Crystal record: BaCa2FeO5 (Immm)

BaCa2FeO5 was built from BaSr2FeO5 (Immm) by replacing Sr by Ca.

The DFT code relaxed the cell in r2SCAN, with the DFT code's soft PAW datasets, plane waves to 500 eV, Gaussian smearing of 0.1 eV. A copy was also relaxed with the hybrid HSE06, PBEsol and the machine-learned potential PET-OMat-S.

Computing times, on virtual CPUs of a shared AMD EPYC server
Method | k-points | One run
r2SCAN | 8×8×8 | 2.1 min on 1 CPU
PBEsol | 8×8×8 | 78 s on 1 CPU
HSE06 | 8×8×8 | 65 s on 12 CPUs
PET-OMat-S | n/a | under 1 s on 1 CPU
One run is the wall time to compute the 9-atom cell from scratch, at fixed geometry with those k-points, plus any analysis of its bands, orbitals and charges, which differs between methods.

r2SCAN tends to overstate a metal's moments. HSE06 tends to make a metal's bands too wide and its moments too large, so a GGA is often nearer to measurement. The density of states is a broadened average over interpolated bands, and can be 20% or more from the value at the Fermi level itself. Bulk BaCa2FeO5 was computed with parallel spins. At its relaxed geometry under PBEsol, the lower of two antiparallel starts ends within 15 meV per magnetic atom, so the true order is left open. That test may not hold for r2SCAN, which finds much larger moments. A review of the runs doubts the spin moment per atom from PBEsol, as the k-mesh, or the interpolation on it, may be too coarse.

Orthorhombic, Immm (No. 71), with a = 3.757 Å, b = 5.798 Å, c = 11.080 Å
O 2d (0, 1/2, 0), 8l (0, 0.231, 0.3687)
Fe 2c (0, 0, 1/2)
Ca 4j (0, 1/2, 0.2113)
Ba 2a (0, 0, 0)

Property | r2SCAN | HSE06 | PBEsol | PET-OMat-S
Formation energy (eV/atom) | −2.636 | −2.409 | n/a | n/a
Spin moment per atom (μB) | 0.44 | 0.44 | 0.31 | n/a
Volume per atom (Å³) | 13.41 | 13.42 | n/a | 13.95
Bulk modulus (GPa) | n/a | n/a | n/a | 102
Density of states within 0.4 eV of E_F (states/eV per atom) | 0.19 | 0.15 | 0.33 | n/a

It has no band gap in r2SCAN, and the states at the Fermi level are mainly O p and Fe d. It has none in HSE06 either. PBEsol+DMFT in the program w2dynamics has no result, as its Monte Carlo chains stayed in different states.

At 0 K, r2SCAN finds no imaginary vibration at the zone centre, though PET-OMat-S finds a vibration that is very soft or unstable.